Relaxed structures: CdZn2S3

In CdZn2S3, a fraction x of the Zn atoms was replaced by Mg. Every composition used one cell of 12 atoms with 4 of these sites, and the atoms and the lattice relaxed.

Cd2MgZn3S6 (P1), relaxed in PBEsol:
12
Lattice="3.4025 -5.898 -0.0193 3.404 5.8988 -0.0172 -2.2586 0.0009 6.4227" pbc="T T T"
Cd 3.405 -4.882 -0.014
Mg 3.413 -0.976 0.004
Zn 3.406 2.899 -0.007
S 3.486 2.82 2.343
S 3.274 -0.959 2.438
S 0.054 1.1 2.512
Zn 2.278 -2.923 3.211
Zn 2.277 1.012 3.204
Cd 2.28 4.874 3.194
S 2.382 -2.884 5.545
S 2.199 1.036 5.53
S -1.146 -1.108 5.712

CdMgZnS3 (Cc), relaxed in PBEsol:
{"group": "Cc", "cell": {"a": 6.855, "b": 11.928, "c": 6.829, "beta": 108.86}, "sites": [["Cd", "4a", 0.0001, 0.0857, 0.9987], ["Mg", "4a", 0.4994, 0.2456, 0.997], ["S", "4a", 0.3573, 0.4117, 0.1098], ["S", "4a", 0.3738, 0.2376, 0.6204], ["S", "4a", 0.3886, 0.077, 0.1372], ["Zn", "4a", 0.4995, 0.0801, 0.4993]]}

Cd2Mg3ZnS6 (P1), relaxed in r2SCAN:
12
Lattice="3.4764 -6.0376 -0.0019 3.4775 6.0383 -0.0024 -2.2764 -0.0005 6.563" pbc="T T T"
Cd 3.469 -5.009 0.009
Mg 3.481 -0.97 0.011
Mg 3.471 2.972 0.011
S 3.405 -0.937 2.464
S 3.508 2.877 2.465
S 0.11 1.068 2.554
Mg 2.34 -2.993 3.304
Zn 2.347 1 3.286
Cd 2.343 5.001 3.285
S 2.305 1.004 5.642
S 2.386 -2.932 5.742
S -1.101 -1.08 5.822

CdMg2S3 (Cc), relaxed in r2SCAN:
{"group": "Cc", "cell": {"a": 7.016, "b": 12.156, "c": 7.021, "beta": 109.47}, "sites": [["Cd", "4a", 0.4995, 0.4147, 0.4987], ["Mg", "4a", 0.4979, 0.0828, 0.4975], ["Mg", "4a", 0.4994, 0.2483, 0.9975], ["S", "4a", 0.3674, 0.4116, 0.1145], ["S", "4a", 0.37, 0.2438, 0.6269], ["S", "4a", 0.3844, 0.083, 0.1273]]}
